Computed properties of Na2TeCl4Br2 (I4/mmm)

Na2TeCl4Br2 was built from Cs2TeCl4Br2 (I4/m) by replacing Cs by Na.

VASP relaxed the cell in HSE06, with PBE PAW potentials (Na_pv, Cl, Br, Te_GW), a 450 eV cutoff, Gaussian smearing of 0.02 eV, 25% exact exchange screened at 0.2 1/Å, and energies, forces and stresses corrected to twice the k-points along each axis by r2SCAN's change. A copy was also relaxed with r2SCAN (VASP).

Computing times, on virtual CPUs of a shared Intel Xeon server
Method | k-points | One run
HSE06 (VASP) | 2×2×2 | 3.2 min on 1 CPU
r2SCAN (VASP) | 4×4×4 | 2.9 min on 1 CPU
OFR2 (VASP) | 4×4×4 | 2.1 min on 1 CPU
One run is the wall time to compute the 9-atom cell from scratch, at fixed geometry with those k-points, plus any analysis of its bands, orbitals and charges, which differs between methods. Semilocal runs correct the energies, forces and stresses of HSE06 (VASP) for a coarse k-mesh, and a single run's time leaves them out.

A machine-learned potential finds that this structure, once disturbed, distorts and gains at least 91 meV per atom. Spin-orbit coupling is left out of the properties listed below, though the crystal holds Te. The formation energy's elemental references include the Br2 molecule. The HSE06 k-mesh is coarse, which can put its gap about 0.05 eV off.

The crystal is tetragonal (I4/mmm). Its primitive cell in JSON:
{"lattice_angstrom": [[-3.5485, 3.5485, 5.3679], [3.5485, -3.5485, 5.3679], [3.5485, 3.5485, -5.3679]], "species": ["Cl", "Cl", "Cl", "Cl", "Br", "Br", "Te", "Na", "Na"], "fractional": [[0.2504, 0.2504, 0.5008], [0.7496, 0.7496, 0.4992], [0.2504, 0.7496, 0.0], [0.7496, 0.2504, 0.0], [0.2511, 0.2511, 0.0], [0.7489, 0.7489, 0.0], [0.0, 0.0, 0.0], [0.75, 0.25, 0.5], [0.25, 0.75, 0.5]]}

At 0 K, PBEsol in the program VASP finds it unstable, with imaginary vibration at the zone centre (down to 89i cm⁻¹).

Method | Band gap (eV) | Formation energy (eV/atom) | Volume per atom (Å³) | Harmonic-mean electron mass (m_e)
HSE06 | 2.91 | −1.014 | 30.04 | n/a
r2SCAN | 2.36 | −1.150 | 29.43 | 0.495

In HSE06 the gap is indirect; the valence edge is mainly Br p, Cl p and Te s; the conduction edge is mainly Te p. Hartree-Fock in the program VASP has no result, as it failed a test of convergence.